Relaxed structures: HgZn7Te8

The amount of B in HgZn7Te8 was varied, by putting it in place of one Zn atom (site 7 of 7) in cells of 32 and 16 atoms. In each cell the atoms and the lattice relaxed.

HgZn7Te8 (Pm), relaxed in MS2 (GPAW):
{"group": "Pm", "cell": {"a": 7.486, "b": 4.321, "c": 14.339, "beta": 100.0}, "sites": [["Hg", "1a", 0.6286, 0, 0.8776], ["Te", "1a", 0.186, 0, 0.5595], ["Te", "1a", 0.4368, 0, 0.3136], ["Te", "1a", 0.6914, 0, 0.0737], ["Te", "1a", 0.9506, 0, 0.8085], ["Te", "1b", 0.1874, 0.5, 0.0625], ["Te", "1b", 0.4202, 0.5, 0.8043], ["Te", "1b", 0.6872, 0.5, 0.562], ["Te", "1b", 0.9389, 0.5, 0.3149], ["Zn", "1a", 0.1248, 0, 0.3745], ["Zn", "1a", 0.3723, 0, 0.1271], ["Zn", "1a", 0.8755, 0, 0.6223], ["Zn", "1b", 0.1243, 0.5, 0.8755], ["Zn", "1b", 0.3712, 0.5, 0.6197], ["Zn", "1b", 0.6247, 0.5, 0.3751], ["Zn", "1b", 0.8801, 0.5, 0.1293]]}

HgZn7Te8 (Pm), relaxed in PBE (SIESTA):
{"group": "Pm", "cell": {"a": 7.707, "b": 4.45, "c": 14.749, "beta": 99.99}, "sites": [["Hg", "1a", 0.6267, 0, 0.8771], ["Te", "1a", 0.1859, 0, 0.5599], ["Te", "1a", 0.4371, 0, 0.3137], ["Te", "1a", 0.6918, 0, 0.0729], ["Te", "1a", 0.949, 0, 0.8089], ["Te", "1b", 0.1878, 0.5, 0.0623], ["Te", "1b", 0.4216, 0.5, 0.8046], ["Te", "1b", 0.6872, 0.5, 0.562], ["Te", "1b", 0.939, 0.5, 0.315], ["Zn", "1a", 0.125, 0, 0.3747], ["Zn", "1a", 0.373, 0, 0.1272], ["Zn", "1a", 0.8754, 0, 0.6225], ["Zn", "1b", 0.1244, 0.5, 0.8749], ["Zn", "1b", 0.371, 0.5, 0.6195], ["Zn", "1b", 0.6246, 0.5, 0.3751], ["Zn", "1b", 0.8806, 0.5, 0.1295]]}

B substituting for Zn (site 7 of 7) in HgZn7Te8 (Pm), 7.14% B, relaxed in PBEsol (VASP):
32
Lattice="-7.4636 4.3261 0.0063 7.4636 4.3261 -0.0063 2.4997 -4.3261 -14.0185" pbc="T T T"
Te 3.852 -2.336 -13.024
Te 7.468 0 -12.976
Te 3.852 2.336 -13.024
Te -0.208 0 -12.889
Zn 4.929 0 -12.264
Zn 1.278 -2.156 -12.225
B -2.496 0 -12.227
Zn 1.278 2.156 -12.225
Te -2.496 0 -9.879
Te 1.256 -2.148 -9.612
Te 4.969 0 -9.634
Te 1.256 2.148 -9.612
Zn 2.499 0 -8.759
Zn -1.251 2.151 -8.824
Zn 6.212 2.175 -8.83
Zn 2.498 4.326 -8.846
Te 2.493 0 -6.164
Te -1.238 2.155 -6.171
Te 6.226 2.171 -6.177
Te 2.499 4.326 -6.221
Zn 3.728 2.172 -5.352
Zn 0.008 0 -5.299
Zn -3.736 2.154 -5.346
Zn 0.019 4.326 -5.261
Te 0.133 0 -2.674
Te -3.838 2.153 -2.743
Te 3.626 2.173 -2.749
Te 0.113 4.326 -2.582
Zn 1.264 2.136 -1.673
Hg -2.51 4.326 -1.665
Hg 5.013 4.326 -1.721
Zn 1.264 6.516 -1.673

B substituting for Zn (site 7 of 7) in HgZn7Te8 (Pm), 7.14% B, relaxed in PBE (SIESTA):
32
Lattice="-7.6562 4.4456 -0.0027 7.6562 4.4456 0.0027 2.5471 -4.4456 -14.394" pbc="T T T"
Te 3.938 -2.391 -13.379
Te 3.938 2.391 -13.379
Te -0.219 0 -13.255
Te 7.645 0 -13.331
B -2.564 0 -12.564
Zn 5.031 0 -12.594
Zn 1.298 -2.222 -12.545
Zn 1.298 2.222 -12.545
Te -2.561 0 -10.152
Te 1.284 -2.205 -9.865
Te 5.096 0 -9.893
Te 1.284 2.205 -9.865
Zn -1.294 2.207 -9.06
Zn 6.362 2.238 -9.057
Zn 2.56 4.446 -9.085
Zn 2.565 0 -8.987
Te 2.555 4.446 -6.383
Te 2.549 0 -6.321
Te -1.274 2.218 -6.337
Te 6.382 2.228 -6.334
Zn -3.841 2.212 -5.498
Zn 3.816 2.234 -5.495
Zn -0.004 0 -5.44
Zn 0.013 4.446 -5.386
Te -3.932 2.202 -2.817
Te 3.725 2.243 -2.814
Te 0.124 0 -2.74
Te 0.083 4.446 -2.638
Hg 5.138 4.446 -1.76
Zn 1.292 2.199 -1.724
Hg -2.622 4.446 -1.725
Zn 1.292 6.692 -1.724

B substituting for Zn (site 7 of 7) in HgZn7Te8 (Pm), 14.3% B, relaxed in PBEsol (VASP):
16
Lattice="0 -4.4114 0 -7.2797 0 0.0781 2.5739 0 -13.8101" pbc="T T T"
Te -0.091 0 -12.677
Te -3.245 -2.206 -12.612
Zn 1.343 -2.206 -12.059
B -2.397 0 -12.06
Te -2.33 0 -9.707
Te 1.326 -2.206 -9.466
Zn -1.177 -2.206 -8.747
Zn -4.753 0 -8.656
Te -1.128 -2.206 -6.083
Te -4.76 0 -6.055
Zn -3.596 -2.206 -5.241
Zn 0.064 0 -5.174
Te -3.719 -2.206 -2.658
Te 0.187 0 -2.511
Hg -2.43 0 -1.642
Zn -6.015 -2.206 -1.452

B substituting for Zn (site 7 of 7) in HgZn7Te8 (Pm), 14.3% B, relaxed in MS2 (GPAW):
16
Lattice="0 -4.4134 0 -7.2287 0 0.0953 2.589 0 -13.7555" pbc="T T T"
Te -0.071 0 -12.617
Te -3.181 -2.207 -12.54
Zn 1.364 -2.207 -12.011
B -2.374 0 -12.01
Te -2.296 0 -9.671
Te 1.337 -2.207 -9.424
Zn -1.159 -2.207 -8.717
Zn -4.704 0 -8.609
Te -1.104 -2.207 -6.058
Te -4.708 0 -6.016
Zn -3.558 -2.207 -5.209
Zn 0.075 0 -5.15
Te -3.671 -2.207 -2.635
Te 0.199 0 -2.494
Hg -2.404 0 -1.621
Zn -5.956 -2.207 -1.424

B substituting for Zn (site 7 of 7) in HgZn7Te8 (Pm), 14.3% B, relaxed in PBE (SIESTA):
16
Lattice="0 -4.5226 0 -7.4861 0 0.0573 2.6036 0 -14.1755" pbc="T T T"
Te -3.365 -2.261 -12.978
Te -0.116 0 -13.021
Zn 1.369 -2.261 -12.375
B -2.494 0 -12.406
Te -2.415 0 -9.984
Te 1.347 -2.261 -9.711
Zn -1.231 -2.261 -8.99
Zn -4.899 0 -8.899
Te -1.181 -2.261 -6.256
Te -4.922 0 -6.226
Zn -3.717 -2.261 -5.398
Zn 0.038 0 -5.305
Te -3.83 -2.261 -2.736
Te 0.142 0 -2.571
Hg -2.54 0 -1.68
Zn -6.201 -2.261 -1.525
